Relaxed structures: CaGa2Sb2

Films of CaGa2Sb2 with (11-20) faces were cut to different thicknesses. Each has the bulk's composition, and bare surfaces. Indices refer to the conventional cell of the ordered crystal (R-3m). The in-plane lattice was held at the bulk's, and all atoms relaxed.

The (11-20) surface of CaGa2Sb2 (R-3m), 4.4 Å film, relaxed in PBE (VASP):
10
Lattice="9.1415 0.0002 0 -2.0702 7.2446 0 0 0 15.1751" pbc="T T F"
Sb 1.581 1.894 6.254
Sb 5.491 5.351 6.254
Ca -1.035 3.622 6.968
Ga 3.334 0.032 7.064
Ga 3.737 7.213 7.064
Ga 4.773 3.591 8.111
Ga 2.299 3.654 8.111
Ca 0 0 8.207
Sb 6.526 1.728 8.921
Sb 0.546 5.516 8.921

The (11-20) surface of CaGa2Sb2 (R-3m), 6.5 Å film, relaxed in PBE (VASP):
15
Lattice="9.1415 0.0002 0 -2.0702 7.2446 0 0 0 17.3502" pbc="T T F"
Sb 1.533 1.918 6.353
Sb 5.538 5.326 6.353
Ca -1.035 3.622 6.703
Ga 3.314 0.094 6.759
Ga 3.758 7.151 6.759
Ca 0 0 8.675
Sb 6.333 1.835 8.675
Ga 2.394 3.089 8.675
Ga 4.677 4.155 8.675
Sb 0.738 5.41 8.675
Ga 3.314 0.094 10.592
Ca -1.035 3.622 10.647
Ga 3.758 7.151 10.592
Sb 1.533 1.918 10.997
Sb 5.538 5.326 10.997

The (11-20) surface of CaGa2Sb2 (R-3m), 8.7 Å film, relaxed in PBE (VASP):
20
Lattice="9.1415 0.0002 0 -2.0702 7.2446 0 0 0 19.5252" pbc="T T F"
Sb 1.538 1.908 6.229
Sb 5.533 5.337 6.229
Ga 3.323 0.099 6.882
Ca -1.035 3.622 6.894
Ga 3.748 7.146 6.882
Ca 0 0 8.378
Ga 2.345 3.273 8.427
Ga 4.727 3.972 8.427
Sb 6.407 1.782 8.775
Sb 0.664 5.463 8.775
Sb 1.699 1.841 10.751
Sb 5.372 5.404 10.751
Ga 5.762 0.349 11.099
Ca -1.035 3.622 11.148
Ga 1.309 6.896 11.099
Ca 0 0 12.631
Ga 4.783 3.524 12.643
Ga 2.288 3.721 12.643
Sb 6.568 1.715 13.296
Sb 0.503 5.53 13.296
